Relaxed structures: Ga6PAs5

In Ga6PAs5, one Ga atom in 12 (site 3 of 6) was replaced by Si, Zn or Sn. All runs used one cell of 24 atoms, in which the atoms and the lattice relaxed.

Ga6PAs5 (Pm), relaxed in r2SCAN (VASP):
{"group": "Pm", "cell": {"a": 6.898, "b": 3.982, "c": 9.744, "beta": 90.0}, "sites": [["As", "1a", 0.165, 0, 0.08], ["As", "1a", 0.5003, 0, 0.75], ["As", "1a", 0.8349, 0, 0.4195], ["As", "1b", 0.3318, 0.5, 0.4168], ["As", "1b", 0.6683, 0.5, 0.0837], ["Ga", "1a", 0.1658, 0, 0.3312], ["Ga", "1a", 0.5, 0, 0.0006], ["Ga", "1a", 0.8402, 0, 0.6709], ["Ga", "1b", 0.3265, 0.5, 0.669], ["Ga", "1b", 0.6675, 0.5, 0.3355], ["Ga", "1b", 0.9999, 0.5, 0.9932], ["P", "1b", 0.9998, 0.5, 0.7497]]}

Ga6PAs5 (Pm), relaxed in PBEsol (VASP):
{"group": "Pm", "cell": {"a": 6.89, "b": 3.978, "c": 9.728, "beta": 90.0}, "sites": [["As", "1a", 0.1649, 0, 0.0799], ["As", "1a", 0.5002, 0, 0.7499], ["As", "1a", 0.8348, 0, 0.4198], ["As", "1b", 0.3318, 0.5, 0.4167], ["As", "1b", 0.6685, 0.5, 0.0836], ["Ga", "1a", 0.1656, 0, 0.3312], ["Ga", "1a", 0.5, 0, 0.0006], ["Ga", "1a", 0.8404, 0, 0.6713], ["Ga", "1b", 0.0001, 0.5, 0.9929], ["Ga", "1b", 0.3261, 0.5, 0.6689], ["Ga", "1b", 0.6676, 0.5, 0.3355], ["P", "1b", 0.9998, 0.5, 0.7496]]}

Ga6PAs5 (Pm), relaxed in SG4 (VASP):
{"group": "Pm", "cell": {"a": 6.877, "b": 3.97, "c": 9.71, "beta": 90.0}, "sites": [["As", "1a", 0.3316, 0, 0.4167], ["As", "1a", 0.6685, 0, 0.0837], ["As", "1b", 0.1647, 0.5, 0.0798], ["As", "1b", 0.5005, 0.5, 0.7498], ["As", "1b", 0.8348, 0.5, 0.4199], ["Ga", "1a", 0.3261, 0, 0.669], ["Ga", "1a", 0.6675, 0, 0.3356], ["Ga", "1a", 0, 0, 0.9927], ["Ga", "1b", 0.1655, 0.5, 0.3311], ["Ga", "1b", 0.5, 0.5, 0.0006], ["Ga", "1b", 0.8408, 0.5, 0.6715], ["P", "1a", 0.9999, 0, 0.7495]]}

Si substituting for Ga (site 3 of 6) in Ga6PAs5 (Pm), 1 in 12, relaxed in r2SCAN (VASP):
24
Lattice="-6.9118 3.9932 -0.0164 6.9118 3.9932 0.0164 -0.0232 3.9932 -9.7246" pbc="T T T"
Ga -0.037 3.971 -9.644
Ga -0.037 8.009 -9.644
P -0.043 3.94 -7.256
As -3.479 5.99 -7.308
As 3.478 5.99 -7.273
P -0.043 8.04 -7.256
Ga 2.24 3.971 -6.485
Ga -1.141 5.99 -6.534
Ga 2.24 8.008 -6.485
Si -1.101 9.983 -6.548
As -1.143 5.99 -4.091
As 5.777 5.99 -4.137
As 2.282 3.991 -4.038
As 2.282 7.989 -4.038
Ga -2.307 4 -3.297
Ga -2.307 7.979 -3.297
Ga 1.145 1.997 -3.199
Ga 1.137 5.99 -3.218
As -2.287 3.984 -0.836
As 4.625 4.002 -0.82
As 1.141 5.99 -0.774
As 1.129 1.997 -0.721
Ga -3.438 5.99 -0.031
Ga 3.456 5.99 -0.004

Si substituting for Ga (site 3 of 6) in Ga6PAs5 (Pm), 1 in 12, relaxed in PBEsol (VASP):
24
Lattice="-6.9031 3.9883 -0.0151 6.9031 3.9883 0.0151 -0.0214 3.9883 -9.7166" pbc="T T T"
Ga -0.037 3.966 -9.635
Ga -0.037 7.999 -9.635
P -0.04 3.939 -7.253
As -3.472 5.982 -7.305
As 3.471 5.982 -7.268
P -0.04 8.026 -7.253
Ga 2.237 3.964 -6.478
Ga -1.136 5.982 -6.532
Ga 2.237 8.001 -6.478
Si -1.101 9.971 -6.543
As -1.14 5.982 -4.091
As 5.774 5.982 -4.131
As 2.278 3.986 -4.033
As 2.278 7.979 -4.033
Ga -2.302 3.995 -3.297
Ga -2.302 7.97 -3.297
Ga 1.146 1.994 -3.188
Ga 1.135 5.982 -3.214
As -2.284 3.978 -0.838
As 4.619 3.998 -0.823
As 1.137 5.982 -0.772
As 1.128 1.994 -0.715
Ga -3.429 5.982 -0.031
Ga 3.45 5.982 -0.008

Si substituting for Ga (site 3 of 6) in Ga6PAs5 (Pm), 1 in 12, relaxed in SG4 (VASP):
24
Lattice="-6.889 3.9805 -0.0179 6.889 3.9805 0.0179 -0.0254 3.9805 -9.6823" pbc="T T T"
Ga -0.043 3.957 -9.597
Ga -0.043 7.985 -9.597
As -3.469 5.971 -7.278
P -0.044 3.928 -7.223
As 3.467 5.971 -7.235
P -0.044 8.013 -7.223
Ga 2.226 3.956 -6.456
Ga -1.134 5.971 -6.519
Ga 2.226 7.985 -6.456
Si -1.095 9.951 -6.523
As -1.137 5.971 -4.083
As 5.762 5.971 -4.118
As 2.271 3.977 -4.018
As 2.271 7.965 -4.018
Ga -2.298 3.988 -3.293
Ga -2.298 7.954 -3.293
Ga 1.141 1.99 -3.172
Ga 1.131 5.971 -3.203
As -2.279 3.97 -0.838
As 4.61 3.991 -0.82
As 1.134 5.971 -0.767
As 1.125 1.99 -0.703
Ga -3.421 5.971 -0.03
Ga 3.443 5.971 -0.007

Zn substituting for Ga (site 3 of 6) in Ga6PAs5 (Pm), 1 in 12, relaxed in r2SCAN (VASP):
24
Lattice="-6.8868 3.9703 0.0284 6.8868 3.9703 -0.0284 0.0401 3.9703 -9.7581" pbc="T T T"
Ga 0.049 3.985 -9.661
Ga -3.405 5.956 -9.729
Ga 3.479 5.956 -9.729
Ga 0.049 7.926 -9.661
P 0.018 3.968 -7.316
As -3.418 5.956 -7.293
As 3.504 5.956 -7.311
P 0.019 7.943 -7.316
Ga 2.26 3.999 -6.558
Ga -1.045 5.956 -6.567
Ga 2.26 7.912 -6.558
Zn -1.028 9.926 -6.565
As 5.748 5.956 -4.153
As 2.299 3.969 -4.091
As -1.134 5.956 -4.103
As 2.299 7.942 -4.091
Ga 1.133 1.985 -3.25
Ga -2.266 3.953 -3.25
Ga 4.621 3.988 -3.278
Ga 1.15 5.956 -3.237
As 1.142 1.985 -0.811
As -2.285 3.977 -0.798
As 4.602 3.964 -0.827
As 1.129 5.956 -0.788

Zn substituting for Ga (site 3 of 6) in Ga6PAs5 (Pm), 1 in 12, relaxed in PBEsol (VASP):
24
Lattice="-6.8772 3.9635 0.0285 6.8772 3.9635 -0.0285 0.0403 3.9635 -9.7401" pbc="T T T"
Ga -3.399 5.945 -9.707
Ga 3.475 5.945 -9.711
Ga 0.05 3.978 -9.639
Ga 0.05 7.912 -9.639
P 0.015 3.956 -7.298
As -3.412 5.945 -7.273
As 3.51 5.945 -7.292
P 0.015 7.934 -7.298
Ga -1.04 5.945 -6.559
Zn -1.025 9.909 -6.558
Ga 2.254 3.995 -6.55
Ga 2.254 7.895 -6.55
As 5.739 5.945 -4.157
As 2.295 3.961 -4.085
As -1.133 5.945 -4.098
As 2.295 7.929 -4.085
Ga 4.614 3.982 -3.275
Ga 1.126 1.982 -3.244
Ga -2.263 3.945 -3.246
Ga 1.148 5.945 -3.229
As 1.141 1.982 -0.808
As -2.279 3.97 -0.798
As 4.598 3.957 -0.826
As 1.128 5.945 -0.784

Zn substituting for Ga (site 3 of 6) in Ga6PAs5 (Pm), 1 in 12, relaxed in SG4 (VASP):
24
Lattice="-6.8618 3.9566 0.0296 6.8618 3.9566 -0.0296 0.0419 3.9566 -9.7271" pbc="T T T"
Ga -3.39 5.935 -9.691
Ga 3.469 5.935 -9.695
Ga 0.052 3.972 -9.626
Ga 0.052 7.897 -9.626
P 0.016 3.951 -7.29
As -3.404 5.935 -7.261
As 3.505 5.935 -7.282
P 0.016 7.918 -7.29
Ga -1.035 5.935 -6.551
Zn -1.015 9.891 -6.55
Ga 2.249 3.989 -6.541
Ga 2.249 7.881 -6.541
As 5.727 5.935 -4.155
As 2.289 3.955 -4.081
As -1.131 5.935 -4.095
As 2.289 7.915 -4.081
Ga 4.605 3.975 -3.27
Ga 1.125 1.978 -3.238
Ga -2.257 3.938 -3.241
Ga 1.144 5.935 -3.223
As 1.139 1.978 -0.807
As -2.275 3.963 -0.797
As 4.587 3.951 -0.827
As 1.124 5.935 -0.783

Sn substituting for Ga (site 3 of 6) in Ga6PAs5 (Pm), 1 in 12, relaxed in r2SCAN (VASP):
24
Lattice="-6.9918 4.0379 -0.0037 6.9918 4.0379 0.0037 -0.0052 4.0379 -9.8529" pbc="T T T"
Ga 0.006 4.05 -9.83
Ga 0.006 8.064 -9.83
P 0.058 4.15 -7.437
As -3.497 6.057 -7.39
As 3.348 6.057 -7.441
P 0.058 7.964 -7.437
Ga 2.283 4.019 -6.57
Ga -1.135 6.057 -6.592
Ga 2.283 8.095 -6.57
Sn -1.138 10.095 -6.632
As 2.319 4.044 -4.102
As -1.145 6.057 -4.122
As 2.319 8.069 -4.102
As 5.828 6.057 -3.996
Ga -2.342 4.07 -3.278
Ga -5.803 6.057 -3.274
Ga 1.164 6.057 -3.252
Ga -2.342 8.044 -3.278
As 1.163 2.019 -0.821
As -2.322 4.039 -0.803
As 4.67 4.036 -0.8
As 1.163 6.057 -0.779
Ga -3.494 2.019 -0.002
Ga -3.508 6.057 -0.041

Sn substituting for Ga (site 3 of 6) in Ga6PAs5 (Pm), 1 in 12, relaxed in PBEsol (VASP):
24
Lattice="-6.9707 4.026 -0.0038 6.9707 4.026 0.0038 -0.0054 4.026 -9.8223" pbc="T T T"
Ga 0.006 4.037 -9.796
Ga 0.006 8.041 -9.796
P 0.06 4.136 -7.414
As -3.481 6.039 -7.372
As 3.33 6.039 -7.419
P 0.06 7.942 -7.414
Ga -1.127 6.039 -6.578
Sn -1.138 10.065 -6.613
Ga -4.693 8.025 -6.55
Ga 2.278 8.079 -6.546
As 2.31 4.034 -4.086
As -1.143 6.039 -4.115
As 2.31 8.044 -4.086
As 5.811 6.039 -3.981
Ga -2.335 4.059 -3.27
Ga -5.784 6.039 -3.262
Ga -2.335 8.019 -3.27
Ga 1.154 6.039 -3.242
As 1.159 2.013 -0.814
As -2.313 4.026 -0.803
As 4.658 4.026 -0.799
As 1.157 6.039 -0.777
Ga -3.493 6.039 -0.043
Ga 3.485 6.039 -0.003

Sn substituting for Ga (site 3 of 6) in Ga6PAs5 (Pm), 1 in 12, relaxed in SG4 (VASP):
24
Lattice="-6.962 4.0175 -0.0057 6.962 4.0175 0.0057 -0.008 4.0175 -9.7961" pbc="T T T"
Ga 0.003 4.028 -9.767
Ga 0.003 8.024 -9.767
P 0.06 4.129 -7.392
As 3.316 6.026 -7.399
P 0.06 7.923 -7.392
As -3.474 6.026 -7.35
Ga -1.124 6.026 -6.561
Sn -1.142 10.044 -6.607
Ga -4.691 8.006 -6.533
Ga 2.271 8.064 -6.527
As 2.308 4.027 -4.073
As -1.141 6.026 -4.103
As 2.308 8.026 -4.073
As 5.803 6.026 -3.976
Ga -2.333 4.05 -3.263
Ga -5.78 6.026 -3.257
Ga -2.333 8.003 -3.263
Ga 1.151 6.026 -3.23
As 1.155 2.009 -0.811
As -2.308 4.017 -0.8
As 4.654 4.018 -0.794
As 1.156 6.026 -0.77
Ga -3.491 6.026 -0.047
Ga 3.481 6.026 -0.001
